Crystal record: GaAlSiO5 (Pc)

GaAlSiO5 was built from GaAlGeO5 (Pc; itself made from Al2SiO5 by substitution) by replacing Ge by Si.

How was it computed?
Structure relaxed by PBE in a DFT program. Also run on that structure: the hybrid HSEsol. Relaxed separately: the machine-learned potential MACE-MPA-0 and r2SCAN.

Computing times, on virtual CPUs of a shared Intel Xeon (Granite Rapids) server
Method | k-points | One run
PBE | 4×3×3 | 4.5 min on 1 CPU
r2SCAN | 4×3×3 | 2.1 min on 1 CPU
HSEsol | 2×2×2 | 5.7 min on 2 CPUs
MACE-MPA-0 | n/a | 1.1 s on 1 CPU
One run is the wall time to compute the 32-atom cell from scratch, at fixed geometry with those k-points, plus any analysis of its bands, orbitals and charges, which differs between methods.

Where are the atoms?
Monoclinic, Pc (No. 7), with a = 5.715 Å, b = 8.004 Å, c = 9.915 Å, β = 125.1°
O 2a (0.098, 0.015, 0.859), 2a (0.372, 0.476, 0.138), 2a (0.902, 0.481, 0.135), 2a (0.624, 0.014, 0.862), 2a (0.390, 0.348, 0.396), 2a (0.595, 0.140, 0.596), 2a (0.876, 0.676, 0.367), 2a (0.149, 0.169, 0.138), 2a (0.357, 0.670, 0.365), 2a (0.630, 0.175, 0.138)
Al 2a (0.249, 0.254, 0.005), 2a (0.358, 0.118, 0.359)
Ga 2a (0.761, 0.246, 0.001), 2a (0.640, 0.621, 0.140)
Si 2a (0.253, 0.495, 0.255), 2a (0.746, 0.002, 0.746)

Si has 4 O at 1.64 to 1.67 Å.

What does the calculation predict?
Property | PBE | HSEsol | MACE-MPA-0 | r2SCAN
Band gap (eV) | 3.81 | 5.54 | n/a | 4.75
Formation energy (eV/atom) | −2.536 | n/a | −2.730 | −2.809
Volume per atom (Å³) | 11.59 | n/a | 11.60 | 11.17
Harmonic-mean electron mass (m_e) | 0.402 | n/a | n/a | 0.418
Harmonic-mean hole mass (m_e) | 2.44 | n/a | n/a | 2.44

In PBE the gap is direct; the valence edge is mainly O p; the conduction edge is mainly Ga s and O s.